Crystal record: Co2PAs (P-6m2)

Co2PAs was built from Co2PSb (P-6m2; itself made from Co2AsSb by substitution) by replacing Sb by As.

VASP relaxed the cell in PBEsol, with PBE PAW potentials (P, Co, As), a 500 eV cutoff, Gaussian smearing of 0.1 eV. A copy was also relaxed with the machine-learned potential PET-OMat-S.

Computing times, on virtual CPUs of a shared server
Method | k-points | One run
PBEsol (VASP) | 13×13×8 | 2 min on 1 CPU
r2SCAN (VASP) | 13×13×8 | 17 min on 1 CPU
PET-OMat-S | n/a | under 1 s on 1 CPU
One run is the wall time to compute the 4-atom cell from scratch, at fixed geometry with those k-points, plus any analysis of its bands, orbitals and charges, which differs between methods.

A machine-learned potential finds that this structure, once disturbed, distorts and gains at least 68 meV per atom. The density of states is a broadened average over interpolated bands, and can be 20% or more from the value at the Fermi level itself. The properties listed below are for a state with no moment on Co. The formation energy's elemental references include orthorhombic P. The Fermi velocity is from interpolated bands, which at times puts it 10 to 20% too low.

Property | Method and value
Formation energy (eV/atom) | PBEsol gives −0.459, PET-OMat-S gives −0.366
Volume per atom (Å³) | PBEsol gives 12.38, PET-OMat-S gives 12.92
Bulk modulus (GPa) | PET-OMat-S gives 179
Density of states at E_F (states/eV per atom) | PBEsol gives 0.59
Mean Fermi velocity (10⁵ m/s) | PBEsol gives 4.9

It has no band gap in PBEsol, and the states at the Fermi level are mainly Co d.

At 0 K, PET-OMat-S finds it unstable, with imaginary vibration in a supercell of 32 atoms (down to 94i cm⁻¹).

The crystal is hexagonal, P-6m2 (No. 187), with a = 3.414 Å, c = 4.904 Å. Its sites are P 1e (2/3, 1/3, 0); Co 2g (0, 0, 0.241); As 1d (1/3, 2/3, 1/2).